Relaxed structures: MgCd4S2Te3

The amount of Zn in MgCd4S2Te3 was varied, by putting it in place of one Cd atom (site 3 of 4) in cells of 30 and 10 atoms. In each cell the atoms and the lattice relaxed.

MgCd4S2Te3 (R3m), relaxed in HSE06 (VASP):
{"group": "R3m", "cell": {"a": 4.43, "c": 54.295}, "sites": [["Cd", "3a", 0, 0, 0.0055], ["Cd", "3a", 0, 0, 0.1941], ["Cd", "3a", 0, 0, 0.3986], ["Cd", "3a", 0, 0, 0.5999], ["Mg", "3a", 0, 0, 0.803], ["S", "3a", 0, 0, 0.0523], ["S", "3a", 0, 0, 0.8478], ["Te", "3a", 0, 0, 0.2462], ["Te", "3a", 0, 0, 0.4508], ["Te", "3a", 0, 0, 0.6517]]}

Zn substituting for Cd (site 3 of 4) in MgCd4S2Te3 (R3m), 8.33% Zn, relaxed in HSE06 (VASP):
30
Lattice="0.0012 -7.6308 -0.0005 -6.6102 3.8164 0.001 2.2054 -1.2733 -18.044" pbc="T T T"
Te -4.401 -2.536 -17.205
Te 0.007 -2.547 -17.205
Te -2.206 1.264 -17.205
Cd 0.039 -2.566 -14.393
Cd -4.404 -2.499 -14.393
Cd -2.241 1.248 -14.393
Te 0.003 -7.631 -13.326
Te -2.202 -3.817 -13.325
Te -4.406 0 -13.169
Cd -2.202 -3.815 -10.515
Zn -4.406 0 -10.485
Cd 0 0 -10.515
S 0.121 -5.018 -9.856
S -2.322 -1.203 -9.855
S -4.407 2.406 -9.855
Mg 0.036 -5.066 -7.421
Mg -2.237 -1.252 -7.421
Mg -4.407 2.503 -7.42
Te -2.176 -6.344 -6.381
Te -4.406 -2.573 -6.381
Te -0.025 -2.529 -6.377
Cd -2.197 -6.357 -3.552
Cd -4.405 -2.548 -3.552
Cd -0.003 -2.542 -3.547
S 0.002 -7.629 -2.827
S -2.204 -3.816 -2.827
S -4.404 -0.001 -2.841
Cd 0.002 -7.628 -0.289
Cd -2.204 -3.818 -0.288
Cd -4.402 -0.002 -0.301

Zn substituting for Cd (site 3 of 4) in MgCd4S2Te3 (R3m), 8.33% Zn, relaxed in PBEsol (VASP):
30
Lattice="0.0002 -7.5577 -0.0009 -6.5454 3.779 0.0018 2.1855 -1.2618 -17.8998" pbc="T T T"
Te -4.358 -2.512 -17.062
Te 0.005 -2.522 -17.063
Te -2.185 1.252 -17.062
Cd -4.357 -2.475 -14.282
Cd 0.044 -2.545 -14.282
Cd -2.217 1.232 -14.282
Te 0.006 -7.56 -13.218
Te -2.177 -3.783 -13.217
Te -4.359 -0.002 -13.058
Cd -2.181 -3.779 -10.424
Zn -4.363 0 -10.401
Cd 0 0 -10.424
S 0.127 -4.965 -9.807
S -2.308 -1.187 -9.807
S -4.363 2.373 -9.806
Mg 0.037 -5.016 -7.373
Mg -2.217 -1.239 -7.373
Mg -4.364 2.476 -7.372
Te -2.153 -6.282 -6.308
Te -4.363 -2.552 -6.307
Te -0.028 -2.503 -6.303
Cd -2.174 -6.297 -3.507
Cd -4.361 -2.526 -3.506
Cd -0.001 -2.518 -3.5
S 0.003 -7.557 -2.804
S -2.18 -3.781 -2.803
S -4.359 -0.003 -2.819
Cd -0.002 -7.553 -0.293
Cd -2.186 -3.779 -0.292
Cd -4.362 -0.001 -0.307

Zn substituting for Cd (site 3 of 4) in MgCd4S2Te3 (R3m), 8.33% Zn, relaxed in r2SCAN (VASP):
30
Lattice="-0.0002 -7.6263 -0.0007 -6.6043 3.813 0.0013 2.2042 -1.2726 -18.0116" pbc="T T T"
Te -4.397 -2.535 -17.174
Te 0.006 -2.546 -17.176
Te -2.204 1.262 -17.174
Cd 0.045 -2.568 -14.368
Cd -4.397 -2.495 -14.366
Cd -2.239 1.242 -14.366
Te 0.005 -7.629 -13.299
Te -2.197 -3.817 -13.298
Te -4.4 -0.002 -13.131
Cd -2.204 -3.81 -10.49
Zn -4.411 0.004 -10.462
Cd -0.004 0.001 -10.49
S 0.128 -5.007 -9.84
S -2.336 -1.194 -9.84
S -4.406 2.392 -9.838
Mg 0.037 -5.062 -7.407
Mg -2.238 -1.25 -7.407
Mg -4.404 2.498 -7.405
Te -2.174 -6.34 -6.37
Te -4.402 -2.574 -6.37
Te -0.028 -2.526 -6.366
Cd -2.193 -6.355 -3.543
Cd -4.399 -2.55 -3.542
Cd -0.001 -2.542 -3.537
S 0.004 -7.626 -2.829
S -2.199 -3.817 -2.828
S -4.397 -0.003 -2.845
Cd 0 -7.623 -0.293
Cd -2.204 -3.815 -0.293
Cd -4.4 -0.002 -0.307

Zn substituting for Cd (site 3 of 4) in MgCd4S2Te3 (R3m), 25% Zn, relaxed in HSE06 (VASP):
10
Lattice="-4.3631 0 0 2.1815 -3.7785 0 2.1815 1.2595 17.9605" pbc="T T T"
Te -2.182 -1.26 0.891
Cd -2.182 -1.26 3.692
Te 0 -2.519 4.846
Zn 0 -2.519 7.48
S 0 0 8.066
Mg 0 0 10.503
Te 2.182 -1.26 11.58
Cd 2.182 -1.26 14.402
S 0 -2.519 15.151
Cd 0 -2.519 17.682

Zn substituting for Cd (site 3 of 4) in MgCd4S2Te3 (R3m), 25% Zn, relaxed in PBEsol (VASP):
10
Lattice="-4.3201 0 0 2.1601 -3.7413 0 2.1601 1.2471 17.8228" pbc="T T T"
Te -2.16 -1.247 0.89
Cd -2.16 -1.247 3.661
Te 0 -2.494 4.813
Zn 0 -2.494 7.426
S 0 0 7.97
Mg 0 0 10.407
Te 2.16 -1.247 11.513
Cd 2.16 -1.247 14.307
S 0 -2.494 15.038
Cd 0 -2.494 17.544

Zn substituting for Cd (site 3 of 4) in MgCd4S2Te3 (R3m), 25% Zn, relaxed in r2SCAN (VASP):
10
Lattice="-4.3589 0 0 2.1794 -3.7749 0 2.1794 1.2583 17.9317" pbc="T T T"
Te -2.179 -1.258 0.892
Cd -2.179 -1.258 3.691
Te 0 -2.517 4.851
Zn 0 -2.517 7.472
S 0 0 8.047
Mg 0 0 10.482
Te 2.179 -1.258 11.558
Cd 2.179 -1.258 14.378
S 0 -2.517 15.121
Cd 0 -2.517 17.65
